Relaxed structures: ScInAl2N4

Hydrostatic pressure was applied to ScInAl2N4. The atoms and the lattice relaxed at each pressure.

ScInAl2N4 (C2/m), at 2 GPa, relaxed in r2SCAN (VASP):
{"group": "C2/m", "cell": {"a": 10.188, "b": 3.054, "c": 5.245, "beta": 99.8}, "sites": [["Al", "4i", 0.25, 0, 0.2505], ["In", "2b", 0, 0.5, 0], ["N", "4i", 0.1373, 0.5, 0.3847], ["N", "4i", 0.1413, 0, 0.8782], ["Sc", "2c", 0, 0, 0.5]]}

ScInAl2N4 (C2/m), at 2 GPa, relaxed in PBEsol (VASP):
{"group": "C2/m", "cell": {"a": 10.164, "b": 3.051, "c": 5.234, "beta": 99.73}, "sites": [["Al", "4i", 0.2497, 0, 0.2506], ["In", "2b", 0, 0.5, 0], ["N", "4i", 0.1367, 0.5, 0.3853], ["N", "4i", 0.1412, 0, 0.8778], ["Sc", "2c", 0, 0, 0.5]]}

ScInAl2N4 (C2/m), at 4 GPa, relaxed in r2SCAN (VASP):
{"group": "C2/m", "cell": {"a": 10.161, "b": 3.046, "c": 5.23, "beta": 99.79}, "sites": [["Al", "4i", 0.25, 0, 0.2506], ["In", "2b", 0, 0.5, 0], ["N", "4i", 0.1373, 0.5, 0.3847], ["N", "4i", 0.1413, 0, 0.8781], ["Sc", "2c", 0, 0, 0.5]]}

ScInAl2N4 (C2/m), at 4 GPa, relaxed in PBEsol (VASP):
{"group": "C2/m", "cell": {"a": 10.136, "b": 3.042, "c": 5.218, "beta": 99.72}, "sites": [["Al", "4i", 0.2497, 0, 0.2506], ["In", "2b", 0, 0.5, 0], ["N", "4i", 0.1368, 0.5, 0.3853], ["N", "4i", 0.1412, 0, 0.8777], ["Sc", "2c", 0, 0, 0.5]]}

ScInAl2N4 (C2/m), at 6 GPa, relaxed in r2SCAN (VASP):
{"group": "C2/m", "cell": {"a": 10.136, "b": 3.037, "c": 5.216, "beta": 99.78}, "sites": [["Al", "4i", 0.25, 0, 0.2506], ["In", "2b", 0, 0.5, 0], ["N", "4i", 0.1374, 0.5, 0.3847], ["N", "4i", 0.1414, 0, 0.8781], ["Sc", "2c", 0, 0, 0.5]]}

ScInAl2N4 (C2/m), at 6 GPa, relaxed in PBEsol (VASP):
{"group": "C2/m", "cell": {"a": 10.11, "b": 3.033, "c": 5.204, "beta": 99.71}, "sites": [["Al", "4i", 0.2497, 0, 0.2507], ["In", "2b", 0, 0.5, 0], ["N", "4i", 0.1369, 0.5, 0.3853], ["N", "4i", 0.1413, 0, 0.8777], ["Sc", "2c", 0, 0, 0.5]]}
